Trigonal NbTi3Sb2P2 from first principles

NbTi3Sb2P2 was built from ZrTi3Sb2P2 (P3m1) by replacing Zr by Nb.

Method
r2SCAN: meta-GGA DFT (our DFT code), gave the structure
HSE06: hybrid DFT (our DFT code), relaxed for itself
PBEsol: plane-wave DFT (our DFT code), relaxed for itself

Computing times, on virtual CPUs of a shared Intel Xeon server
Method | k-points | One run
r2SCAN (our DFT code) | 12×12×3 | 2.8 min on 1 CPU
PBEsol (our DFT code) | 12×12×3 | 2.2 min on 1 CPU
MS-B86bl (VASP) | 12×12×3 | not given
HSE06 (our DFT code) | 10×10×3 | 2.8 min on 6 CPUs
One run is the wall time to compute the 8-atom cell from scratch, at fixed geometry with those k-points, plus any analysis of its bands, orbitals and charges, which differs between methods.

The formation energy's elemental references include orthorhombic P. HSE06 tends to make a metal's bands too wide and its moments too large, so a GGA is often nearer to measurement. The density of states is a broadened average over interpolated bands, and can be 20% or more from the value at the Fermi level itself.

Structure
data_NbTi3Sb2P2
_symmetry_space_group_name_H-M 'P3m1'
_symmetry_Int_Tables_number 156
_cell_length_a 3.658
_cell_length_b 3.658
_cell_length_c 12.561
_cell_angle_alpha 90
_cell_angle_beta 90
_cell_angle_gamma 120
loop_
_atom_site_label
_atom_site_fract_x
_atom_site_fract_y
_atom_site_fract_z
P1 0.6667 0.3333 0.3998
P2 0.6667 0.3333 0.8931
Ti1 0 0 0.3007
Ti2 0.3333 0.6667 0.4993
Ti3 0.3333 0.6667 0.7977
Nb1 0 0 0.9968
Sb1 0 0 0.6479
Sb2 0.3333 0.6667 0.1515

Stability
At 0 K, r2SCAN finds no imaginary vibration at the zone centre.

Properties
Formation energy (eV/atom): r2SCAN gives −0.937, HSE06 gives −0.951, PBEsol gives −0.915
Volume per atom (Å³): r2SCAN gives 18.19, HSE06 gives 17.80, PBEsol gives 17.66
Bulk modulus (GPa): PBEsol gives 132
Density of states at E_F (states/eV per atom): r2SCAN gives 0.41, HSE06 gives 0.32, PBEsol gives 0.41
Shear modulus (GPa): PBEsol gives 80
Debye temperature from elasticity (K): PBEsol gives 450

It has no band gap in r2SCAN, and the states at the Fermi level are mainly Ti d and Nb d. It has none in HSE06 either.